Relaxed structures: BaSnO3

In BaSnO3, one Ba atom in 8 was replaced by Sr, La or Gd. All runs used one cell of 40 atoms, in which the atoms and the lattice relaxed.

Sr substituting for Ba in BaSnO3 (Pm-3m), 1 in 8, relaxed in PBEsol (VASP):
{"group": "Pm-3m", "cell": {"a": 8.234}, "sites": [["Ba", "1b", 0.5, 0.5, 0.5], ["Ba", "3c", 0, 0.5, 0.5], ["Ba", "3d", 0, 0, 0.5], ["O", "12i", 0, 0.2474, 0.2474], ["O", "12j", 0.2496, 0.2496, 0.5], ["Sn", "8g", 0.2494, 0.2494, 0.2494], ["Sr", "1a", 0, 0, 0]]}

Sr substituting for Ba in BaSnO3 (Pm-3m), 1 in 8, relaxed in AM05 (SIESTA):
{"group": "Pm-3m", "cell": {"a": 8.304}, "sites": [["Ba", "1b", 0.5, 0.5, 0.5], ["Ba", "3c", 0, 0.5, 0.5], ["Ba", "3d", 0, 0, 0.5], ["O", "12i", 0, 0.2471, 0.2471], ["O", "12j", 0.2495, 0.2495, 0.5], ["Sn", "8g", 0.2494, 0.2494, 0.2494], ["Sr", "1a", 0, 0, 0]]}

La substituting for Ba in BaSnO3 (Pm-3m), 1 in 8, relaxed in PBEsol (VASP):
{"group": "Pm-3m", "cell": {"a": 8.278}, "sites": [["Ba", "1b", 0.5, 0.5, 0.5], ["Ba", "3c", 0, 0.5, 0.5], ["Ba", "3d", 0, 0, 0.5], ["La", "1a", 0, 0, 0], ["O", "12i", 0, 0.2402, 0.2402], ["O", "12j", 0.2481, 0.2481, 0.5], ["Sn", "8g", 0.2495, 0.2495, 0.2495]]}

La substituting for Ba in BaSnO3 (Pm-3m), 1 in 8, relaxed in AM05 (SIESTA):
{"group": "Pm-3m", "cell": {"a": 8.349}, "sites": [["Ba", "1b", 0.5, 0.5, 0.5], ["Ba", "3c", 0, 0.5, 0.5], ["Ba", "3d", 0, 0, 0.5], ["La", "1a", 0, 0, 0], ["O", "12i", 0, 0.2395, 0.2395], ["O", "12j", 0.248, 0.248, 0.5], ["Sn", "8g", 0.2495, 0.2495, 0.2495]]}
